Relaxed structures: Y3Pt2Au3

In Y3Pt2Au3, every Au atom was replaced by Ni, Ag or Hg. Each began in the structure of Y3Pt2Au3, and the atoms and the lattice relaxed within its symmetry.

Y3Pt2Au3 (P-62m), relaxed in PBEsol (VASP):
{"group": "P-62m", "cell": {"a": 7.249, "c": 3.637}, "sites": [["Au", "3g", 0, 0.2299, 0.5], ["Pt", "2d", "1/3", "2/3", 0.5], ["Y", "3f", 0, 0.6036, 0]]}

Y3Pt2Au3 (P-62m), relaxed in BEEF-vdW (VASP):
{"group": "P-62m", "cell": {"a": 7.5, "c": 3.632}, "sites": [["Au", "3g", 0, 0.2316, 0.5], ["Pt", "2d", "1/3", "2/3", 0.5], ["Y", "3f", 0, 0.6007, 0]]}

Y3Pt2Au3 (P-62m), relaxed in LDA (SIESTA):
{"group": "P-62m", "cell": {"a": 7.23, "c": 3.555}, "sites": [["Au", "3g", 0, 0.2313, 0.5], ["Pt", "2d", "1/3", "2/3", 0.5], ["Y", "3f", 0, 0.6052, 0]]}

Y3Pt2Ni3 (P-62m), relaxed in PBEsol (VASP):
{"group": "P-62m", "cell": {"a": 6.465, "c": 3.96}, "sites": [["Ni", "3g", 0, 0.2185, 0.5], ["Pt", "2d", "1/3", "2/3", 0.5], ["Y", "3f", 0, 0.6574, 0]]}

Y3Pt2Ni3 (P-62m), relaxed in BEEF-vdW (VASP):
{"group": "P-62m", "cell": {"a": 6.637, "c": 3.991}, "sites": [["Ni", "3g", 0, 0.2179, 0.5], ["Pt", "2d", "1/3", "2/3", 0.5], ["Y", "3f", 0, 0.6558, 0]]}

Y3Pt2Ni3 (P-62m), relaxed in LDA (SIESTA):
{"group": "P-62m", "cell": {"a": 6.388, "c": 3.927}, "sites": [["Ni", "3g", 0, 0.2182, 0.5], ["Pt", "2d", "1/3", "2/3", 0.5], ["Y", "3f", 0, 0.6584, 0]]}

Y3Pt2Ag3 (P-62m), relaxed in PBEsol (VASP):
{"group": "P-62m", "cell": {"a": 7.302, "c": 3.655}, "sites": [["Ag", "3g", 0, 0.2258, 0.5], ["Pt", "2d", "1/3", "2/3", 0.5], ["Y", "3f", 0, 0.5912, 0]]}

Y3Pt2Ag3 (P-62m), relaxed in BEEF-vdW (VASP):
{"group": "P-62m", "cell": {"a": 7.549, "c": 3.67}, "sites": [["Ag", "3g", 0, 0.2256, 0.5], ["Pt", "2d", "1/3", "2/3", 0.5], ["Y", "3f", 0, 0.5859, 0]]}

Y3Pt2Ag3 (P-62m), relaxed in LDA (SIESTA):
{"group": "P-62m", "cell": {"a": 7.252, "c": 3.596}, "sites": [["Ag", "3g", 0, 0.2263, 0.5], ["Pt", "2d", "1/3", "2/3", 0.5], ["Y", "3f", 0, 0.5934, 0]]}

Y3Pt2Hg3 (P-62m), relaxed in PBEsol (VASP):
{"group": "P-62m", "cell": {"a": 7.539, "c": 3.599}, "sites": [["Hg", "3g", 0, 0.2317, 0.5], ["Pt", "2d", "1/3", "2/3", 0.5], ["Y", "3f", 0, 0.5836, 0]]}

Y3Pt2Hg3 (P-62m), relaxed in BEEF-vdW (VASP):
{"group": "P-62m", "cell": {"a": 7.786, "c": 3.627}, "sites": [["Hg", "3g", 0, 0.2309, 0.5], ["Pt", "2d", "1/3", "2/3", 0.5], ["Y", "3f", 0, 0.58, 0]]}

Y3Pt2Hg3 (P-62m), relaxed in LDA (SIESTA):
{"group": "P-62m", "cell": {"a": 7.395, "c": 3.557}, "sites": [["Hg", "3g", 0, 0.2322, 0.5], ["Pt", "2d", "1/3", "2/3", 0.5], ["Y", "3f", 0, 0.5913, 0]]}

Y3Pt2Ni3 (P-62m), held on the lattice of Y3Pt2Au3, relaxed in r2SCAN (VASP):
{"group": "P-62m", "cell": {"a": 7.346, "c": 3.655}, "sites": [["Ni", "3g", 0, 0.1965, 0.5], ["Pt", "2d", "1/3", "2/3", 0.5], ["Y", "3f", 0, 0.6348, 0]]}

Y3Pt2Ni3 (P-62m), held on the lattice of Y3Pt2Au3, relaxed in PBEsol (VASP):
{"group": "P-62m", "cell": {"a": 7.248, "c": 3.638}, "sites": [["Ni", "3g", 0, 0.2016, 0.5], ["Pt", "2d", "1/3", "2/3", 0.5], ["Y", "3f", 0, 0.636, 0]]}

Y3Pt2Ni3 (P-62m), held on the lattice of Y3Pt2Au3, relaxed in BEEF-vdW (VASP):
{"group": "P-62m", "cell": {"a": 7.501, "c": 3.631}, "sites": [["Ni", "3g", 0, 0.1986, 0.5], ["Pt", "2d", "1/3", "2/3", 0.5], ["Y", "3f", 0, 0.6339, 0]]}

Y3Pt2Ni3 (P-62m), held on the lattice of Y3Pt2Au3, relaxed in LDA (SIESTA):
{"group": "P-62m", "cell": {"a": 7.23, "c": 3.555}, "sites": [["Ni", "3g", 0, 0.1989, 0.5], ["Pt", "2d", "1/3", "2/3", 0.5], ["Y", "3f", 0, 0.638, 0]]}
